Relaxed structures: HgZnS2

One point defect at a time was put into HgZnS2: S-on-Hg antisite; Zn-on-Hg antisite. The perfect cell has 28 atoms. Its lattice was held, and the atoms relaxed.

A neutral S-on-Hg antisite in HgZnS2 (R3m), 28-atom cell, spin-polarized, relaxed in PBE (VASP):
{"group": "R3", "cell": {"a": 10.66, "c": 19.988}, "sites": [["Hg", "9b", 0.0621, 0.8148, 0.6645], ["Hg", "9b", 0.1369, 0.412, 0.9982], ["S", "3a", 0, 0, 0.0409], ["S", "3a", 0, 0, 0.1429], ["S", "3a", 0, 0, 0.615], ["S", "9b", 0.0457, 0.8086, 0.7942], ["S", "9b", 0.054, 0.8134, 0.2848], ["S", "9b", 0.1427, 0.4297, 0.1282], ["S", "9b", 0.1592, 0.4486, 0.6138], ["Zn", "3a", 0, 0, 0.4973], ["Zn", "9b", 0.0525, 0.7911, 0.17], ["Zn", "9b", 0.1414, 0.43, 0.4976]]}

A neutral Zn-on-Hg antisite in HgZnS2 (R3m), 28-atom cell, relaxed in PBE (VASP):
{"group": "R3", "cell": {"a": 10.66, "c": 19.988}, "sites": [["Hg", "9b", 0.05, 0.8076, 0.6687], ["Hg", "9b", 0.1418, 0.425, 0.0037], ["S", "3a", 0, 0, 0.1206], ["S", "3a", 0, 0, 0.6181], ["S", "9b", 0.048, 0.809, 0.7978], ["S", "9b", 0.0498, 0.8133, 0.2822], ["S", "9b", 0.1404, 0.4285, 0.1324], ["S", "9b", 0.1555, 0.4449, 0.6201], ["Zn", "3a", 0, 0, 0.5005], ["Zn", "3a", 0, 0, 0.9992], ["Zn", "9b", 0.0478, 0.8135, 0.1642], ["Zn", "9b", 0.1456, 0.4317, 0.5015]]}
